LiH4WNS4 (I-4)

LiH4WNS4 was derived from AgH4WNS4 (I-4) by replacing Ag by Li.

r2SCAN+D3(BJ): meta-GGA DFT (our DFT code), gave the structure
HSE06+D3(BJ): hybrid DFT (our DFT code), relaxed for itself
rVV10: plane-wave DFT (our DFT code), relaxed for itself

Computing times, on virtual CPUs of a shared AMD EPYC server
Method | k-points | One run
r2SCAN+D3(BJ) (our DFT code) | 5×5×5 | 25 s on 1 CPU
rVV10 (our DFT code) | 5×5×5 | 21 s on 1 CPU
r2SCAN+rVV10 (VASP) | 5×5×5 | not given
SCAN+rVV10 (VASP) | 5×5×5 | not given
DD-PBE0+SOC (our DFT code) | 3×3×3 | 2.1 min on 2 CPUs
HSE06+D3(BJ) (our DFT code) | 3×3×3 | 38 s on 1 CPU
One run is the wall time to compute the 11-atom cell from scratch, at fixed geometry with those k-points, plus any analysis of its bands, orbitals and charges, which differs between methods. One run of DD-PBE0+SOC (our DFT code) leaves out the run for its permittivity. Semilocal runs correct the energies, forces and stresses of HSE06+D3(BJ) (our DFT code) for a coarse k-mesh, and a single run's time leaves them out.

Spin-orbit coupling is left out of the properties listed below, though the crystal holds W. The formation energy's elemental references include the S8 molecule. HSE06+D3(BJ) (our DFT code): In tests on layered crystals, this functional made a layer's own lattice about 1% too small, and put the layers about 3% too close. The HSE06+D3(BJ) k-mesh is coarse, which can put its gap about 0.05 eV off.

The crystal is tetragonal (I-4). Its primitive cell in extended XYZ format, in Å:
11
Lattice="-3.9496 3.9496 2.9544 3.9496 -3.9496 2.9544 3.9496 3.9496 -2.9544" pbc="T T T"
H -0.79 4.257 0.899
H -0.307 3.159 2.055
H 0.79 3.642 0.899
H 0.307 4.74 2.055
N 0 3.95 1.477
S 2.437 4.888 -1.282
S 3.011 2.437 1.282
S 1.513 -0.938 1.673
S 0.938 1.513 4.236
Li 0 0 0
W 0 0 2.954

Property | r2SCAN+D3(BJ) | HSE06+D3(BJ) | rVV10
Band gap (eV) | 2.12 | 2.65 | 1.78
Formation energy (eV/atom) | −0.671 | −0.630 | −0.637
Volume per atom (Å³) | 16.76 | 16.00 | 16.94
Harmonic-mean electron mass (m_e) | 0.904 | 0.833 | 0.919
Harmonic-mean hole mass (m_e) | 1.51 | 1.27 | 1.47

In r2SCAN+D3(BJ) the gap is indirect; the valence edge is mainly S p; the conduction edge is mainly W d and S p. The hybrid DD-PBE0+SOC in our DFT code disagrees on the band gap, giving 3.33 eV.

At 0 K, r2SCAN+D3(BJ) finds it unstable, with imaginary vibration at the zone centre (down to 168i cm⁻¹).